Orthorhombic MgAl3Sc2Cd2 from first principles

MgAl3Sc2Cd2 was built from Mg2ScZn (I4/mmm) by replacing Zn by Cd, then replacing 75% of the Mg by Al in an ordered pattern.

r2SCAN: meta-GGA DFT (VASP), gave the structure
PET-OMAD-S: machine-learned potential, relaxed for itself

Computing times, on virtual CPUs of a shared Intel Xeon server
Method | k-points | One run
r2SCAN (VASP) | 7×7×7 | not given
r2SCAN (GPAW) | 7×7×7 | 14 min on 6 CPUs
r2SCAN-L (VASP) | 7×7×7 | not given
LAK (VASP) | 7×7×7 | not given
PET-OMAD-S | n/a | under 1 s on 1 CPU
One run is the wall time to compute the 8-atom cell from scratch, at fixed geometry with those k-points, plus any analysis of its bands, orbitals and charges, which differs between methods.

The cell's proportions changed by 40% as it relaxed. The density of states is a broadened average over interpolated bands, and can be 20% or more from the value at the Fermi level itself.

data_MgAl3Sc2Cd2
_symmetry_space_group_name_H-M 'Immm'
_symmetry_Int_Tables_number 71
_cell_length_a 4.273
_cell_length_b 4.343
_cell_length_c 16.638
_cell_angle_alpha 90
_cell_angle_beta 90
_cell_angle_gamma 90
loop_
_atom_site_label
_atom_site_fract_x
_atom_site_fract_y
_atom_site_fract_z
Al1 0.5 0 0
Mg1 0 0.5 0
Al2 0 0 0.3737
Sc1 0 0 0.1203
Cd1 0 0.5 0.2482

Formation energy (eV/atom): r2SCAN gives −0.270, PET-OMAD-S gives −0.261
Volume per atom (Å³): r2SCAN gives 19.30, PET-OMAD-S gives 18.95
Bulk modulus (GPa): PET-OMAD-S gives 69
Density of states within 0.4 eV of E_F (states/eV per atom): r2SCAN gives 0.45

It has no band gap in r2SCAN.

At 0 K, PET-OMAD-S finds no imaginary vibration in a supercell of 32 atoms.